Pb4CdSnS6 (P-3m1)

This crystal was built from Pb4CdSnTe6 (P-3m1; itself made from PbTe by substitution) by replacing Te by S.

Method
The geometry is from HSE06 (our DFT code, 420 eV cutoff) under symmetry constraints. Values from r2SCAN (our DFT code) and the machine-learned potential PET-MAD-S 1.6 follow a separate relaxation.

Computing times, on virtual CPUs of a shared AMD EPYC server
Method | k-points | One run
HSE06 (our DFT code) | 7×7×1 | 57 s on 2 CPUs
r2SCAN (our DFT code) | 7×7×1 | 29 s on 1 CPU
LAK (VASP) | 7×7×1 | not given
B1WC (VASP) | 4×4×1 | not given
PET-MAD-S 1.6 | n/a | under 1 s on 1 CPU
One run is the wall time to compute the 12-atom cell from scratch, at fixed geometry with those k-points, plus any analysis of its bands, orbitals and charges, which differs between methods.

Spin-orbit coupling is left out of the properties listed below, though the crystal holds Pb. The formation energy's elemental references include the S8 molecule.

Structure
The crystal is trigonal (P-3m1). Its primitive cell in extended XYZ format, in Å:
12
Lattice="4.1407 0 0 -2.0703 3.5859 0 0 0 20.2879" pbc="T T T"
Cd 0 0 0
Sn 0 0 10.144
S 0 2.391 8.489
S 0 0 4.969
S 2.07 1.195 1.441
S 0 2.391 18.847
S 0 0 15.319
S 2.07 1.195 11.799
Pb 2.07 1.195 6.721
Pb 0 2.391 3.215
Pb 2.07 1.195 17.073
Pb 0 2.391 13.567

Cd has 6 S at 2.79 Å; Sn has 6 S at 2.91 Å; Pb has 6 S at 2.96 to 2.98 Å.

Properties
Property | HSE06 | r2SCAN | PET-MAD-S 1.6
Band gap (eV) | 0.76 | 0.58 | n/a
Formation energy (eV/atom) | −0.536 | −0.642 | −0.658
Volume per atom (Å³) | 25.10 | 25.16 | 25.23
Bulk modulus (GPa) | n/a | n/a | 59
Harmonic-mean hole mass (m_e) | n/a | 0.24 | n/a
Shear modulus (GPa) | n/a | n/a | 24

In HSE06 the gap is nearly direct. PBEsol in our DFT code disagrees on the band gap, giving 0.19 eV.

Stability
At 0 K, PBEsol in our DFT code finds no imaginary vibration at the zone centre, though PET-MAD-S 1.6 finds a vibration that is very soft or unstable.